Relaxed structures: Tc

The outermost plane of Tc on both faces of a (0001) film of Tc was replaced by Fe, W or Re. The film has 4 atoms in its cell. They relaxed, at the in-plane lattice that an earlier step gave it.

A (0001) film of Tc, about 9 Å thick, relaxed in PBE (VASP):
4
Lattice="2.75 0 0 -1.375 2.3815 0 0 0 19.5995" pbc="T T F"
Tc 1.375 0.794 6.582
Tc 0 1.588 8.625
Tc 1.375 0.794 10.975
Tc 0 1.588 13.017

A (0001) film of Tc, about 9 Å thick, relaxed in LDA (SIESTA):
4
Lattice="2.75 0 0 -1.375 2.3815 0 0 0 19.5995" pbc="T T F"
Tc 1.375 0.794 6.643
Tc 0 1.588 8.654
Tc 1.375 0.794 10.945
Tc 0 1.588 12.956

A (0001) film of Tc, about 9 Å thick, with Fe for the outermost Tc, spin-polarized, relaxed in PBE (VASP):
4
Lattice="2.75 0 0 -1.375 2.3815 0 0 0 19.4359" pbc="T T F"
Fe 1.375 0.794 6.538
Tc 0 1.588 8.681
Tc 1.375 0.794 10.755
Fe 0 1.588 12.898

A (0001) film of Tc, about 9 Å thick, with W for the outermost Tc, relaxed in PBE (VASP):
4
Lattice="2.75 0 0 -1.375 2.3815 0 0 0 19.4359" pbc="T T F"
W 1.375 0.794 6.32
Tc 0 1.588 8.658
Tc 1.375 0.794 10.777
W 0 1.588 13.116

A (0001) film of Tc, about 9 Å thick, with W for the outermost Tc, relaxed in LDA (SIESTA):
4
Lattice="2.75 0 0 -1.375 2.3815 0 0 0 19.4359" pbc="T T F"
W 1.375 0.794 6.418
Tc 0 1.588 8.675
Tc 1.375 0.794 10.761
W 0 1.588 13.018

A (0001) film of Tc, about 9 Å thick, with Re for the outermost Tc, relaxed in PBE (VASP):
4
Lattice="2.75 0 0 -1.375 2.3815 0 0 0 19.4359" pbc="T T F"
Re 1.375 0.794 6.47
Tc 0 1.588 8.555
Tc 1.375 0.794 10.881
Re 0 1.588 12.966

A (0001) film of Tc, about 9 Å thick, with Re for the outermost Tc, relaxed in LDA (SIESTA):
4
Lattice="2.75 0 0 -1.375 2.3815 0 0 0 19.4359" pbc="T T F"
Re 1.375 0.794 6.538
Tc 0 1.588 8.581
Tc 1.375 0.794 10.855
Re 0 1.588 12.898
